CuAlSb2P2 (C2)

CuAlSb2P2 was derived from AgAlAs2P2 (C2; itself made from CdAs2 by substitution) by replacing Ag by Cu, then replacing As by Sb.

PBEsol: plane-wave DFT (GPAW), gave the structure
MACE-MPA-0: machine-learned potential, relaxed for itself
r2SCAN: meta-GGA DFT (VASP), at the PBEsol geometry

Computing times, on virtual CPUs of a shared server
Method | k-points | One run
PBEsol (GPAW) | 7×7×5 | 2.4 min on 2 CPUs
r2SCAN (VASP) | 7×7×5 | not given
MACE-MPA-0 | n/a | under 1 s on 1 CPU
One run is the wall time to compute the 6-atom cell from scratch, at fixed geometry with those k-points, plus any analysis of its bands, orbitals and charges, which differs between methods.

The formation energy's elemental references include orthorhombic P.

Band gap (eV): PBEsol gives 0.00, r2SCAN gives 0.33
Formation energy (eV/atom): PBEsol gives −0.024, MACE-MPA-0 gives 0.030
Volume per atom (Å³): PBEsol gives 20.81, MACE-MPA-0 gives 21.66
Bulk modulus (GPa): MACE-MPA-0 gives 42

It has no band gap in PBEsol.

At 0 K, MACE-MPA-0 finds no imaginary vibration in a supercell of 48 atoms.

data_CuAlSb2P2
_symmetry_space_group_name_H-M 'C2'
_symmetry_Int_Tables_number 5
_cell_length_a 10.688
_cell_length_b 4.307
_cell_length_c 6.996
_cell_angle_alpha 90
_cell_angle_beta 129.15
_cell_angle_gamma 90
loop_
_atom_site_label
_atom_site_fract_x
_atom_site_fract_y
_atom_site_fract_z
Al1 0 0.7332 0.5
P1 0.064 0.3541 0.3194
Sb1 0.2385 0.6298 0.2424
Cu1 0 0.049 0

Al has 2 P at 2.41 and 2 Sb at 2.76 Å; Cu has 2 P at 2.29 and 2 Sb at 2.68 Å.